Monoclinic AgSi2Bi3 from first principles

This crystal was derived from AgGe2As3 (Cc) by replacing Ge by Si, then replacing As by Bi.

Structure relaxed by r2SCAN in the program VASP. Relaxed separately: the machine-learned potential PET-OMAD-S.

Computing times, on virtual CPUs of a shared Intel Xeon server
Method | k-points | One run
r2SCAN (VASP) | 5×5×5 | not given
r2SCAN (GPAW) | 5×5×5 | 11 min on 8 CPUs
OFR2 (VASP) | 5×5×5 | not given
HSE06 (VASP) | 3×3×3 | not given
PET-OMAD-S | n/a | under 1 s on 1 CPU
One run is the wall time to compute the 12-atom cell from scratch, at fixed geometry with those k-points, plus any analysis of its bands, orbitals and charges, which differs between methods.

The density of states is a broadened average over interpolated bands, and can be 20% or more from the value at the Fermi level itself.

Property | Method and value
Formation energy (eV/atom) | r2SCAN gives 0.355, PET-OMAD-S gives 0.372
Volume per atom (Å³) | r2SCAN gives 31.76, PET-OMAD-S gives 31.21
Bulk modulus (GPa) | PET-OMAD-S gives 43
Density of states within 0.4 eV of E_F (states/eV per atom) | r2SCAN gives 0.17

It has no band gap in r2SCAN.

At 0 K, PET-OMAD-S finds no imaginary vibration at the zone centre. In r2SCAN it is unstable against its elements.

The crystal is monoclinic (Cc). Its primitive cell in extended XYZ format, in Å:
12
Lattice="3.8466 -6.7843 0.0134 3.8466 6.7843 0.0134 -2.3371 0 7.2942" pbc="T T T"
Si 2.666 -3.266 3.637
Si 1.497 3.266 7.284
Si 2.548 1.137 3.623
Si 1.38 -1.137 7.27
Bi 3.928 -1.049 2.71
Bi 2.759 1.049 6.357
Bi 0.039 1.306 2.756
Bi -1.13 -1.306 6.403
Bi 2.72 -3.364 6.405
Bi 3.888 3.364 2.758
Ag 3.886 -5.735 0.023
Ag 2.717 5.735 3.67